Relaxed structures: LuGaO3

Biaxial strain was applied to LuGaO3 in the (0001) plane. Positive strain is tensile. Indices refer to the conventional cell of the ordered crystal (P3m1). The atoms and the rest of the lattice relaxed, so that the only stress is the imposed one.

LuGaO3 (P3m1), relaxed in PBEsol (VASP) (doubtful):
{"group": "P3m1", "cell": {"a": 3.303, "c": 6.315}, "sites": [["Ga", "1a", 0, 0, 0.3288], ["Lu", "1b", "1/3", "2/3", 0.8167], ["O", "1a", 0, 0, 0.6204], ["O", "1b", "1/3", "2/3", 0.2752], ["O", "1c", "2/3", "1/3", 0.959]]}

LuGaO3 (P3m1), -1.2% biaxial strain in the (0001) plane, relaxed in PBEsol (VASP) (doubtful):
{"group": "P3m1", "cell": {"a": 3.264, "c": 6.457}, "sites": [["Ga", "1a", 0, 0, 0.3337], ["Lu", "1b", "1/3", "2/3", 0.8143], ["O", "1a", 0, 0, 0.6185], ["O", "1b", "1/3", "2/3", 0.2769], ["O", "1c", "2/3", "1/3", 0.9565]]}

LuGaO3 (P3m1), -2.4% biaxial strain in the (0001) plane, relaxed in PBEsol (VASP) (doubtful):
{"group": "P3m1", "cell": {"a": 3.224, "c": 6.605}, "sites": [["Ga", "1a", 0, 0, 0.3392], ["Lu", "1b", "1/3", "2/3", 0.8121], ["O", "1a", 0, 0, 0.6169], ["O", "1b", "1/3", "2/3", 0.278], ["O", "1c", "2/3", "1/3", 0.9538]]}

LuGaO3 (P3m1), -3.6% biaxial strain in the (0001) plane, relaxed in PBEsol (VASP) (doubtful):
{"group": "P3m1", "cell": {"a": 3.184, "c": 6.753}, "sites": [["Ga", "1a", 0, 0, 0.3446], ["Lu", "1b", "1/3", "2/3", 0.81], ["O", "1a", 0, 0, 0.6154], ["O", "1b", "1/3", "2/3", 0.2789], ["O", "1c", "2/3", "1/3", 0.9511]]}

LuGaO3 (P3m1), -3.6% biaxial strain in the (0001) plane, other dimensions held, relaxed in PBEsol (VASP) (doubtful):
{"group": "P3m1", "cell": {"a": 3.184, "c": 6.315}, "sites": [["Ga", "1a", 0, 0, 0.3259], ["Lu", "1b", "1/3", "2/3", 0.8154], ["O", "1a", 0, 0, 0.6172], ["O", "1b", "1/3", "2/3", 0.2729], ["O", "1c", "2/3", "1/3", 0.9686]]}
